Monoclinic ScWMo4 from first principles

The starting structure is a calculated one from the Alexandria database (agm005853852).

How was it computed?
We optimised the atoms and lattice with plane-wave r2SCAN in VASP, keeping the symmetry. For comparison we relaxed it with PBEsol (VASP) and the machine-learned potential PET-MAD-S 1.6.

Computing times, on virtual CPUs of a shared Intel Xeon server
Method | k-points | One run
r2SCAN (VASP) | 12×12×6 | not given
r2SCAN (GPAW) | 12×12×6 | 7.7 min on 8 CPUs
PBEsol (VASP) | 12×12×6 | not given
PET-MAD-S 1.6 | n/a | under 1 s on 1 CPU
One run is the wall time to compute the 6-atom cell from scratch, at fixed geometry with those k-points, plus any analysis of its bands, orbitals and charges, which differs between methods.

The density of states is a broadened average over interpolated bands, and can be 20% or more from the value at the Fermi level itself.

Where are the atoms?
The crystal is monoclinic (C2/m). Its primitive cell in extended XYZ format, in Å:
6
Lattice="-1.6067 -1.5881 -4.8322 -1.6067 1.5881 -4.8322 6.3824 0 0.002" pbc="T T T"
Sc 0 0 0
Mo 0.034 0 -3.159
Mo 3.135 0 -6.503
Mo 3.138 0 -3.155
Mo 0.031 0 -6.507
W 3.191 0 0.001

What is known of its stability?
At 0 K, PET-MAD-S 1.6 finds no imaginary vibration in a supercell of 48 atoms. In r2SCAN it is unstable against its elements.

What does the calculation predict?
Method | Formation energy (eV/atom) | Volume per atom (Å³) | Bulk modulus (GPa) | Density of states at E_F (states/eV per atom)
r2SCAN | 0.033 | 16.32 | n/a | 0.63
PBEsol | 0.012 | 15.92 | n/a | 0.65
PET-MAD-S 1.6 | −0.009 | 16.40 | 181 | n/a

It has no band gap in r2SCAN.